Relaxed structures: SiPb

In SiPb, one Pb atom in 18 was replaced by Ge, In or Sb. All runs used one cell of 36 atoms, in which the atoms and the lattice relaxed.

Ge substituting for Pb in SiPb (P63mc), 1 in 18, relaxed in PBE (VASP):
{"group": "R3m", "cell": {"a": 13.206, "c": 21.672}, "sites": [["Ge", "3a", 0, 0, 0.1115], ["Pb", "3a", 0, 0, 0.4449], ["Pb", "3a", 0, 0, 0.7772], ["Pb", "9b", 0.1096, 0.2193, 0.275], ["Pb", "9b", 0.1098, 0.2195, 0.9471], ["Pb", "9b", 0.1109, 0.5554, 0.2774], ["Pb", "18c", 0.0029, 0.3351, 0.7777], ["Si", "3a", 0, 0, 0.3202], ["Si", "3a", 0, 0, 0.6521], ["Si", "3a", 0, 0, 0.9961], ["Si", "9b", 0.1031, 0.2062, 0.1487], ["Si", "9b", 0.1102, 0.2203, 0.8209], ["Si", "9b", 0.1109, 0.5554, 0.1524], ["Si", "18c", 0.0003, 0.3348, 0.9852]]}

In substituting for Pb in SiPb (P63mc), 1 in 18, relaxed in PBE (VASP):
{"group": "R3m", "cell": {"a": 13.232, "c": 21.846}, "sites": [["In", "3a", 0, 0, 0.1104], ["Pb", "3a", 0, 0, 0.4442], ["Pb", "3a", 0, 0, 0.7773], ["Pb", "9b", 0.1097, 0.2195, 0.9435], ["Pb", "9b", 0.1103, 0.5551, 0.2778], ["Pb", "9b", 0.1106, 0.5553, 0.943], ["Pb", "18c", 0.0007, 0.336, 0.7779], ["Si", "3a", 0, 0, 0.3194], ["Si", "3a", 0, 0, 0.6527], ["Si", "3a", 0, 0, 0.9896], ["Si", "9b", 0.1078, 0.2156, 0.152], ["Si", "9b", 0.1101, 0.5551, 0.4855], ["Si", "9b", 0.1106, 0.5553, 0.153], ["Si", "18c", 0.0011, 0.3335, 0.9864]]}

Sb substituting for Pb in SiPb (P63mc), 1 in 18, relaxed in PBE (VASP):
{"group": "R3m", "cell": {"a": 13.277, "c": 21.812}, "sites": [["Pb", "3a", 0, 0, 0.4444], ["Pb", "3a", 0, 0, 0.7772], ["Pb", "9b", 0.1101, 0.555, 0.6129], ["Pb", "9b", 0.1102, 0.2203, 0.2774], ["Pb", "9b", 0.1108, 0.2217, 0.6105], ["Pb", "18c", 0.0008, 0.3316, 0.777], ["Sb", "3a", 0, 0, 0.1112], ["Si", "3a", 0, 0, 0.3199], ["Si", "3a", 0, 0, 0.6524], ["Si", "3a", 0, 0, 0.9884], ["Si", "9b", 0.1099, 0.2197, 0.1515], ["Si", "9b", 0.1101, 0.2202, 0.8208], ["Si", "9b", 0.1109, 0.2218, 0.4857], ["Si", "18c", 0.0013, 0.3342, 0.3187]]}
